Relaxed structures: H2FeO2

In a sheet of H2FeO2, one Fe atom in 7 was replaced by Mn, Co or Ga. All runs used one cell of 35 atoms, in which the atoms and the in-plane lattice relaxed.

A sheet of H2FeO2, spin-polarized, relaxed in PBEsol (VASP):
35
Lattice="-7.6869 2.6628 0 1.5374 -7.9885 0 0 0 17.1421" pbc="T T F"
H 0 -7.101 6.486
H -4.612 -4.438 6.486
H -1.537 -4.438 6.486
H -6.15 -1.775 6.486
H -3.075 -1.775 6.486
H 0 -1.775 6.486
H -4.612 0.888 6.486
O 0 -7.101 7.46
O -4.612 -4.438 7.46
O -1.537 -4.438 7.46
O -6.15 -1.775 7.46
O -3.075 -1.775 7.46
O 0 -1.775 7.46
O -4.612 0.888 7.46
Fe -3.075 -5.326 8.571
Fe 0 -5.326 8.571
Fe -4.612 -2.663 8.571
Fe -1.537 -2.663 8.571
Fe -6.15 0 8.571
Fe -3.075 0 8.571
Fe 0 0 8.571
O -1.537 -6.213 9.682
O -6.15 -3.55 9.682
O -3.075 -3.55 9.682
O 0 -3.55 9.682
O -4.612 -0.888 9.682
O -1.537 -0.888 9.682
O -6.15 1.775 9.682
H -1.537 -6.213 10.656
H -6.15 -3.55 10.656
H -3.075 -3.55 10.656
H 0 -3.55 10.656
H -4.612 -0.888 10.656
H -1.537 -0.888 10.656
H -6.15 1.775 10.656

Mn substituting for Fe in a sheet of H2FeO2, 1 in 7, spin-polarized, relaxed in r2SCAN (VASP) (doubtful: the cells may differ in a second way, such as a distortion that only some of them made, so their differences needn't come from the stated change):
35
Lattice="-7.7303 2.6779 0 1.5461 -8.0336 0 0 0 17.1421" pbc="T T F"
H -1.546 -4.463 6.095
H -3.174 -1.894 6.514
H -6.238 -1.66 6.514
H -4.503 0.877 6.514
H -0.236 -7.143 6.577
H -4.522 -4.258 6.577
H 0.12 -1.989 6.577
O -1.546 -4.463 7.06
O -0.114 -7.118 7.532
O -4.561 -4.376 7.532
O 0.037 -1.896 7.532
O -6.223 -1.756 7.472
O -3.098 -1.834 7.472
O -4.593 0.911 7.472
Fe -0.213 -5.269 8.472
Fe -2.911 -5.215 8.472
Fe -1.515 -2.905 8.472
Mn 0 0 8.571
Fe -4.67 -2.451 8.67
Fe -5.972 -0.087 8.67
Fe -3.273 -0.141 8.67
O -6.221 -3.46 9.61
O -1.623 -0.98 9.61
O -6.07 1.762 9.61
O -1.591 -6.267 9.67
O 0.039 -3.6 9.67
O -3.086 -3.522 9.67
O -4.638 -0.893 10.082
H -1.681 -6.232 10.628
H 0.054 -3.696 10.628
H -3.011 -3.461 10.628
H -6.304 -3.367 10.565
H -1.663 -1.098 10.565
H -5.948 1.787 10.565
H -4.638 -0.893 11.047

Mn substituting for Fe in a sheet of H2FeO2, 1 in 7, spin-polarized, relaxed in PBEsol (VASP) (doubtful: the cells may differ in a second way, such as a distortion that only some of them made, so their differences needn't come from the stated change):
35
Lattice="-7.6843 2.6619 0 1.5369 -7.9857 0 0 0 17.1421" pbc="T T F"
H -1.537 -4.437 6.134
H -3.141 -1.886 6.505
H -6.21 -1.66 6.505
H -4.48 0.884 6.505
H -0.237 -7.102 6.576
H -4.496 -4.23 6.576
H 0.122 -1.978 6.576
O -1.537 -4.437 7.11
O -0.113 -7.086 7.541
O -4.543 -4.345 7.541
O 0.046 -1.879 7.541
O -6.188 -1.756 7.472
O -3.069 -1.819 7.472
O -4.574 0.913 7.472
Fe -2.898 -5.188 8.488
Fe -0.206 -5.24 8.488
Fe -1.507 -2.882 8.488
Mn 0 0 8.571
Fe -4.641 -2.442 8.654
Fe -5.942 -0.084 8.654
Fe -3.249 -0.136 8.654
O -6.193 -3.445 9.601
O -1.604 -0.979 9.601
O -6.034 1.762 9.601
O -1.573 -6.237 9.67
O 0.04 -3.568 9.67
O -3.078 -3.505 9.67
O -4.611 -0.887 10.032
H -1.667 -6.208 10.637
H 0.063 -3.663 10.637
H -3.006 -3.438 10.637
H -6.269 -3.346 10.566
H -1.652 -1.094 10.566
H -5.911 1.778 10.566
H -4.611 -0.887 11.009

Co substituting for Fe in a sheet of H2FeO2, 1 in 7, spin-polarized, relaxed in r2SCAN (VASP) (doubtful: the reference from which the result counts may be unsound):
35
Lattice="-7.969 2.7605 0 1.5938 -8.2816 0 0 0 17.1421" pbc="T T F"
H 0.009 -7.35 6.554
H -4.776 -4.615 6.554
H -1.594 -4.601 6.632
H -6.37 -1.857 6.553
H -3.176 -1.828 6.553
H -0.014 -1.838 6.554
H -4.798 0.924 6.553
O -0.007 -7.358 7.516
O -4.775 -4.597 7.516
O -6.383 -1.84 7.516
O -3.184 -1.847 7.516
O 0 -1.848 7.516
O -4.777 0.927 7.516
O -1.594 -4.601 7.594
Fe -4.788 -2.788 8.548
Fe -6.396 0.019 8.548
Fe -3.16 0.009 8.548
Fe -3.215 -5.53 8.594
Fe 0.021 -5.54 8.594
Fe -1.588 -2.733 8.594
Co 0 0 8.571
O -4.781 -0.92 9.548
O -1.598 -6.448 9.626
O -6.376 -3.673 9.626
O -3.191 -3.674 9.626
O 0.008 -3.681 9.626
O -1.601 -0.925 9.626
O -6.368 1.837 9.626
H -4.781 -0.92 10.511
H -1.577 -6.445 10.589
H -6.361 -3.683 10.588
H -3.199 -3.693 10.589
H -0.005 -3.664 10.589
H -1.599 -0.906 10.588
H -6.385 1.829 10.588

Co substituting for Fe in a sheet of H2FeO2, 1 in 7, spin-polarized, relaxed in PBEsol (VASP):
35
Lattice="-7.6389 2.6462 0 1.5278 -7.9386 0 0 0 17.1421" pbc="T T F"
H 0.142 -7.091 6.433
H -4.684 -4.516 6.433
H -0.041 -1.624 6.433
H -6.144 -1.752 6.493
H -3.05 -1.799 6.493
H -4.556 0.905 6.493
H -1.528 -4.41 6.625
O 0.034 -7.059 7.402
O -4.603 -4.439 7.402
O -0.015 -1.733 7.402
O -3.069 -1.8 7.466
O -6.135 -1.735 7.466
O -4.546 0.888 7.466
O -1.528 -4.41 7.598
Fe -4.631 -2.735 8.54
Fe -2.955 0.003 8.54
Fe -6.164 0.086 8.54
Fe 0.053 -5.378 8.603
Fe -3.156 -5.296 8.603
Fe -1.48 -2.557 8.603
Co 0 0 8.571
O -4.583 -0.882 9.544
O -1.565 -6.181 9.676
O -6.096 -3.559 9.74
O 0.024 -3.558 9.676
O -3.042 -3.493 9.676
O -1.508 -0.854 9.74
O -6.145 1.767 9.74
H -4.583 -0.882 10.517
H -1.555 -6.197 10.649
H -3.062 -3.494 10.649
H 0.033 -3.54 10.649
H -6.07 -3.669 10.709
H -1.427 -0.776 10.709
H -6.253 1.799 10.709

Ga substituting for Fe in a sheet of H2FeO2, 1 in 7, spin-polarized, relaxed in r2SCAN (VASP) (doubtful: the cells may differ in a second way, such as a distortion that only some of them made, so their differences needn't come from the stated change):
35
Lattice="-7.5797 2.6257 0 1.5159 -7.877 0 0 0 17.1421" pbc="T T F"
H -1.516 -4.376 5.994
H -3.147 -1.823 6.496
H -6.069 -1.615 6.496
H -4.428 0.812 6.496
H -0.044 -7.233 6.615
H -4.726 -4.223 6.615
H 0.222 -1.673 6.615
O -1.516 -4.376 6.959
O -3.017 -1.796 7.452
O -6.111 -1.741 7.452
O -4.516 0.911 7.452
O 0.011 -7.066 7.562
O -4.609 -4.354 7.562
O 0.05 -1.708 7.562
Fe -2.81 -5.098 8.438
Fe -0.244 -5.136 8.438
Fe -1.494 -2.895 8.438
Ga 0 0 8.571
Fe -4.57 -2.357 8.705
Fe -3.254 -0.153 8.705
Fe -5.82 -0.116 8.705
O -6.114 -3.543 9.58
O -1.454 -0.898 9.58
O -6.075 1.815 9.58
O -1.548 -6.162 9.69
O -3.047 -3.456 9.69
O 0.047 -3.511 9.69
O -4.548 -0.875 10.183
H -6.286 -3.578 10.528
H -1.338 -1.029 10.528
H -6.02 1.981 10.528
H -1.636 -6.063 10.647
H 0.005 -3.637 10.647
H -2.917 -3.429 10.647
H -4.548 -0.875 11.148

Ga substituting for Fe in a sheet of H2FeO2, 1 in 7, spin-polarized, relaxed in PBEsol (VASP) (doubtful: the cells may differ in a second way, such as a distortion that only some of them made, so their differences needn't come from the stated change):
35
Lattice="-7.5515 2.6159 0 1.5103 -7.8478 0 0 0 17.1421" pbc="T T F"
H -1.51 -4.36 6.036
H -3.149 -1.808 6.481
H -6.033 -1.601 6.481
H -4.411 0.793 6.481
H -0.061 -7.211 6.616
H -4.704 -4.19 6.616
H 0.234 -1.679 6.616
O -1.51 -4.36 7.012
O -3.002 -1.775 7.445
O -6.078 -1.744 7.445
O -4.513 0.904 7.445
O -0.001 -7.036 7.572
O -4.583 -4.329 7.572
O 0.052 -1.714 7.572
Fe -2.799 -5.097 8.45
Fe -0.227 -5.108 8.45
Fe -1.504 -2.875 8.45
Ga 0 0 8.571
Fe -4.537 -2.357 8.692
Fe -5.814 -0.124 8.692
Fe -3.242 -0.135 8.692
O -6.093 -3.517 9.57
O -1.459 -0.902 9.57
O -6.041 1.804 9.57
O -1.528 -6.136 9.697
O -3.039 -3.457 9.697
O 0.036 -3.487 9.697
O -4.531 -0.872 10.13
H -6.275 -3.553 10.526
H -1.337 -1.042 10.526
H -5.98 1.979 10.526
H -1.63 -6.025 10.661
H -0.009 -3.631 10.661
H -2.892 -3.424 10.661
H -4.531 -0.872 11.106
